Relaxed structures: HfTiSe4

In a sheet of HfTiSe4, one Hf atom in 6 was replaced by Zr, Sb or La. All runs used one cell of 36 atoms, in which the atoms and the in-plane lattice relaxed.

A sheet of HfTiSe4, relaxed in r2SCAN:
36
Lattice="6.3685 11.0299 0 -12.737 0 0 0 0 16.1699" pbc="T T F"
Se -10.674 0 6.532
Se -4.306 0 6.532
Se -4.306 3.677 6.532
Se 2.063 3.677 6.532
Se -4.306 7.353 6.532
Se 2.063 7.353 6.532
Se -7.37 1.838 6.574
Se -1.001 1.838 6.574
Se -7.37 5.515 6.574
Se -1.001 5.515 6.574
Se -7.37 9.192 6.574
Se -1.001 9.192 6.574
Ti -6.368 0 8.085
Ti 0 0 8.085
Hf -9.553 1.838 8.085
Hf -3.184 1.838 8.085
Ti -6.368 3.677 8.085
Ti 0 3.677 8.085
Hf -3.184 5.515 8.085
Hf 3.184 5.515 8.085
Ti -6.368 7.353 8.085
Ti 0 7.353 8.085
Hf -3.184 9.192 8.085
Hf 3.184 9.192 8.085
Se -8.431 0 9.637
Se -2.063 0 9.637
Se -5.367 1.838 9.596
Se 1.001 1.838 9.596
Se -8.431 3.677 9.637
Se -2.063 3.677 9.637
Se -5.367 5.515 9.596
Se 1.001 5.515 9.596
Se -8.431 7.353 9.637
Se -2.063 7.353 9.637
Se -5.367 9.192 9.596
Se 1.001 9.192 9.596

Zr substituting for Hf in a sheet of HfTiSe4, 1 in 6, relaxed in r2SCAN:
36
Lattice="6.3743 11.0389 0 -12.7485 0 0 0 0 16.1699" pbc="T T F"
Se -4.308 -0.001 6.533
Se -4.308 3.68 6.533
Se 2.054 3.696 6.528
Se -4.311 7.357 6.533
Se 2.063 7.361 6.533
Se -4.32 11.022 6.528
Se -7.356 1.84 6.57
Se -1.003 1.84 6.574
Se -7.376 5.52 6.575
Se -1.004 5.522 6.574
Se -7.378 9.196 6.574
Se -1.002 9.199 6.575
Zr -9.561 1.84 8.085
Hf -3.187 1.84 8.085
Ti -6.372 3.682 8.086
Ti -0.002 3.682 8.083
Hf -3.187 5.519 8.085
Hf 3.187 5.524 8.085
Ti -6.374 7.359 8.085
Ti 0 7.359 8.085
Hf -3.187 9.194 8.085
Hf 3.187 9.2 8.085
Ti 0.002 11.037 8.086
Ti 6.372 11.037 8.083
Se -2.067 -0.001 9.636
Se -5.371 1.84 9.596
Se 0.981 1.84 9.6
Se -8.428 3.696 9.642
Se -2.067 3.68 9.636
Se -5.37 5.522 9.596
Se 1.002 5.52 9.595
Se -8.438 7.361 9.637
Se -2.063 7.357 9.637
Se -5.372 9.199 9.595
Se 1.004 9.196 9.596
Se -2.054 11.022 9.642

Zr substituting for Hf in a sheet of HfTiSe4, 1 in 6, relaxed in PBEsol:
36
Lattice="6.2331 10.7851 0 -12.4661 0 0 0 0 16.1699" pbc="T T F"
Se -4.217 0 6.502
Se -7.191 1.798 6.546
Se -0.977 1.798 6.549
Se -4.217 3.595 6.502
Se 2.005 3.61 6.497
Se -7.209 5.393 6.549
Se -0.978 5.395 6.549
Se -4.22 7.189 6.501
Se 2.013 7.192 6.501
Se -7.211 8.985 6.549
Se -0.976 8.988 6.549
Se -4.228 10.77 6.497
Zr -9.35 1.798 8.085
Hf -3.117 1.798 8.085
Ti -6.233 3.596 8.087
Ti 0 3.596 8.083
Hf -3.117 5.391 8.085
Hf 3.117 5.397 8.085
Ti -6.233 7.19 8.085
Ti 0 7.19 8.085
Hf -3.117 8.984 8.085
Hf 3.117 8.989 8.085
Ti 0 10.784 8.087
Ti 6.233 10.784 8.083
Se -5.256 1.798 9.621
Se 0.958 1.798 9.624
Se -5.255 5.395 9.621
Se 0.976 5.393 9.62
Se -5.257 8.988 9.62
Se 0.978 8.985 9.621
Se -2.016 0 9.668
Se -8.238 3.61 9.673
Se -2.016 3.595 9.668
Se -8.246 7.192 9.669
Se -2.013 7.189 9.669
Se -2.005 10.77 9.673

Sb substituting for Hf in a sheet of HfTiSe4, 1 in 6, relaxed in r2SCAN:
36
Lattice="6.3933 11.0636 0 -12.7865 0 0 0 0 16.1699" pbc="T T F"
Se -4.309 3.69 6.533
Se 2.019 3.754 6.522
Se -4.33 7.363 6.531
Se 2.063 7.389 6.531
Se -4.375 10.997 6.522
Se 2.084 11.062 6.533
Se -7.317 1.844 6.607
Se -1.025 1.844 6.555
Se -7.394 5.528 6.582
Se -1.023 5.56 6.559
Se -7.417 9.191 6.559
Se -1.001 9.223 6.582
Sb -9.59 1.844 8.085
Hf -3.197 1.844 8.085
Ti -6.364 3.706 8.115
Ti -0.029 3.706 8.055
Hf -3.197 5.529 8.085
Hf 3.197 5.556 8.085
Ti -6.393 7.376 8.085
Ti 0 7.376 8.085
Hf -3.197 9.195 8.085
Hf 3.197 9.222 8.085
Ti 0.029 11.046 8.115
Ti 6.364 11.046 8.055
Se -5.368 1.844 9.615
Se 0.924 1.844 9.563
Se -2.084 3.69 9.636
Se -8.412 3.754 9.648
Se 1.001 5.528 9.588
Se -5.37 5.56 9.611
Se -8.457 7.389 9.639
Se -2.063 7.363 9.639
Se -5.392 9.223 9.588
Se 1.023 9.191 9.611
Se -2.019 10.997 9.648
Se 4.309 11.062 9.636

Sb substituting for Hf in a sheet of HfTiSe4, 1 in 6, relaxed in PBEsol:
36
Lattice="6.2781 10.8504 0 -12.5562 0 0 0 0 16.1699" pbc="T T F"
Se -1.007 1.808 6.53
Se -4.228 3.62 6.511
Se 1.957 3.706 6.495
Se -1.008 5.466 6.537
Se -4.262 7.218 6.509
Se 2.016 7.249 6.509
Se -7.286 9.001 6.537
Se -4.321 10.761 6.495
Se 2.05 10.847 6.511
Se -7.145 1.808 6.597
Se -7.255 5.415 6.566
Se -0.977 9.052 6.566
Ti -0.031 3.635 8.047
Ti 6.247 10.833 8.047
Sb -9.417 1.808 8.085
Hf -3.139 1.808 8.085
Ti -6.247 3.635 8.123
Hf -3.139 5.424 8.085
Hf 3.139 5.447 8.085
Ti -6.278 7.234 8.085
Ti 0 7.234 8.085
Hf -3.139 9.02 8.085
Hf 3.139 9.043 8.085
Ti 0.031 10.833 8.123
Se -5.271 1.808 9.64
Se 0.867 1.808 9.573
Se 0.977 5.415 9.604
Se -5.27 5.466 9.633
Se 1.008 9.001 9.633
Se -5.301 9.052 9.604
Se -2.05 3.62 9.659
Se -8.236 3.706 9.675
Se -8.294 7.249 9.66
Se -2.016 7.218 9.66
Se -1.957 10.761 9.675
Se 4.228 10.847 9.659

La substituting for Hf in a sheet of HfTiSe4, 1 in 6, relaxed in r2SCAN:
36
Lattice="6.4435 11.1371 0 -12.8874 0.0003 0 0 0 16.1699" pbc="T T F"
Se 1.832 4.118 6.369
Se -4.611 10.733 6.369
Se -6.973 1.855 6.454
Se -1.049 1.855 6.58
Se -4.257 3.746 6.609
Se -7.46 5.567 6.608
Se -1.105 5.665 6.637
Se -4.394 7.334 6.612
Se 2.049 7.516 6.612
Se -7.549 9.184 6.637
Se -1.017 9.281 6.607
Se 2.189 11.103 6.608
La -9.654 1.857 7.427
Hf -3.192 1.857 8.141
Ti -6.411 3.713 8.138
Ti -0.02 3.743 8.07
Hf 3.2 5.614 8.107
Ti -6.472 7.399 8.126
Ti -0.025 7.451 8.129
Hf -3.244 9.236 8.107
Ti 0.029 11.136 8.131
Ti 6.427 11.106 8.072
Hf -3.23 5.563 8.225
Hf 3.213 9.288 8.224
Se 0.997 1.856 9.426
Se -8.523 0.006 9.502
Se -8.524 3.707 9.503
Se -5.409 1.856 9.639
Se 0.997 5.574 9.609
Se -5.447 9.276 9.609
Se -2.06 0.012 9.693
Se -2.06 3.701 9.692
Se -5.454 5.565 9.666
Se -8.536 7.395 9.704
Se -2.093 7.456 9.704
Se 0.989 9.285 9.665

La substituting for Hf in a sheet of HfTiSe4, 1 in 6, relaxed in PBEsol:
36
Lattice="6.3196 10.9104 0 -12.6389 -0.0001 0 0 0 16.1699" pbc="T T F"
Se 1.764 4.08 6.332
Se -4.555 10.466 6.333
Se -6.781 1.819 6.423
Se -1.023 1.819 6.564
Se -4.161 3.678 6.599
Se -7.316 5.443 6.593
Se -1.094 5.566 6.633
Se -4.322 7.17 6.606
Se 1.997 7.378 6.606
Se -7.413 8.982 6.633
Se -0.996 9.106 6.593
Se 2.158 10.869 6.6
La -9.465 1.818 7.302
Ti -6.285 0.004 8.137
Ti -6.284 3.63 8.136
Ti -0.015 3.671 8.074
Hf 3.137 5.49 8.11
Ti -6.35 7.238 8.14
Ti -0.03 7.307 8.14
Hf -3.182 9.056 8.111
Ti -6.334 10.874 8.074
Hf -3.118 1.818 8.151
Hf -3.169 5.454 8.26
Hf 3.151 9.093 8.26
Se 1.049 1.819 9.396
Se -8.391 0.071 9.481
Se -8.391 3.566 9.48
Se 0.971 5.461 9.629
Se -5.348 9.087 9.63
Se -1.997 0.018 9.726
Se -5.308 1.819 9.659
Se -1.996 3.619 9.726
Se -5.369 5.439 9.697
Se -8.37 7.222 9.741
Se -2.05 7.325 9.741
Se 0.951 9.108 9.698
